Orthorhombic HfMoN2 from first principles

The starting structure is that of MoN (P6_3/mmc), with 1/2 of the Mo replaced by Hf in one ordered arrangement.

Method
Structure relaxed by PBE in the program Quantum ESPRESSO. Relaxed separately: the machine-learned potential PET-OMat-S.

Computing times, on virtual CPUs of a shared server
Method | k-points | One run
PBE (Quantum ESPRESSO) | 13×13×13 | 2.1 min on 12 CPUs
PET-OMat-S | n/a | under 1 s on 1 CPU
One run is the wall time to compute the 8-atom cell from scratch, at fixed geometry with those k-points, plus any analysis of its bands, orbitals and charges, which differs between methods.

The density of states is a broadened average over interpolated bands, and can be 20% or more from the value at the Fermi level itself. The k-mesh alone can make changes of about 3% in the density of states, so its trend here is hardly resolved.

Properties
Method | Formation energy (eV/atom) | Volume per atom (Å³) | Bulk modulus (GPa) | Density of states at E_F (states/eV per atom)
PBE | −0.922 | 11.03 | n/a | 0.37
PET-OMat-S | −0.977 | 11.08 | 282 | n/a

It has no band gap in PBE, and the states at the Fermi level are mainly Mo d.

Stability
At 0 K, PET-OMat-S finds it unstable, with imaginary vibration in a supercell of 32 atoms (down to 40i cm⁻¹).

Structure
data_HfMoN2
_symmetry_space_group_name_H-M 'Imm2'
_symmetry_Int_Tables_number 44
_cell_length_a 2.997
_cell_length_b 11.577
_cell_length_c 5.087
_cell_angle_alpha 90
_cell_angle_beta 90
_cell_angle_gamma 90
loop_
_atom_site_label
_atom_site_fract_x
_atom_site_fract_y
_atom_site_fract_z
N1 0 0.2487 0.6603
N2 0 0.5 0.3273
N3 0 0 0.3416
Mo1 0 0.3766 0.0001
Hf1 0 0.1274 0.0051